Crystal record: KNaN2Cl (C2/m)

KNaN2Cl was built from K2N2Cl (C2/m) by replacing 50% of the K by Na in an ordered pattern.

We optimised the atoms and lattice with plane-wave r2SCAN in our DFT code, keeping the symmetry. For comparison we relaxed it with the hybrid HSE06 (our DFT code), PBEsol (our DFT code) and the machine-learned potential PET-MAD-S 1.6.

Computing times, on virtual CPUs of a shared AMD EPYC server
Method | k-points | One run
r2SCAN (our DFT code) | 8×5×8 | 88 s on 1 CPU
PBEsol (our DFT code) | 8×5×8 | 51 s on 1 CPU
r2SCAN (our DFT code, second run) | 8×5×8 | 46 s on 1 CPU
HSE06 (our DFT code) | 8×5×8 | 56 s on 8 CPUs
HSE12s (our DFT code) | 8×5×8 | 52 s on 8 CPUs
PET-MAD-S 1.6 | n/a | under 1 s on 1 CPU
One run is the wall time to compute the 10-atom cell from scratch, at fixed geometry with those k-points, plus any analysis of its bands, orbitals and charges, which differs between methods.

HSE06 tends to make a metal's bands too wide and its moments too large, so a GGA is often nearer to measurement. The density of states is a broadened average over interpolated bands, and can be 20% or more from the value at the Fermi level itself.

The crystal is monoclinic, C2/m (No. 12), with a = 14.258 Å, b = 3.976 Å, c = 7.078 Å, β = 95.1°. Its sites are N 4i (0.7318, 0, 0.136), 4i (0.2195, 0, 0.722); Cl 2a (0, 0, 0), 2d (0, 1/2, 1/2); Na 4i (0.3837, 0, 0.144); K 4i (0.1358, 0, 0.355).

At 0 K, r2SCAN finds no imaginary vibration at the zone centre. Its r2SCAN energy of mixing from K2N2Cl and Na2N2Cl in the C2/m structure is +20 meV/atom.

Property | r2SCAN | HSE06 | PBEsol | PET-MAD-S 1.6
Formation energy (eV/atom) | −0.897 | −0.703 | −0.801 | −0.955
Volume per atom (Å³) | 19.98 | 20.66 | 19.74 | 19.91
Bulk modulus (GPa) | n/a | n/a | 23 | 23
Density of states within 0.4 eV of E_F (states/eV per atom) | 0.45 | 0.31 | 0.45 | n/a
Shear modulus (GPa) | n/a | n/a | 12 | 14
Debye temperature from elasticity (K) | n/a | n/a | 291 | 318

It has no band gap in r2SCAN, and the states at the Fermi level are mainly N p. It has none in HSE06 or HSE12s either. Local-orbital LDA in the program CP2K disagrees on the volume per atom, giving 18.23 Å³.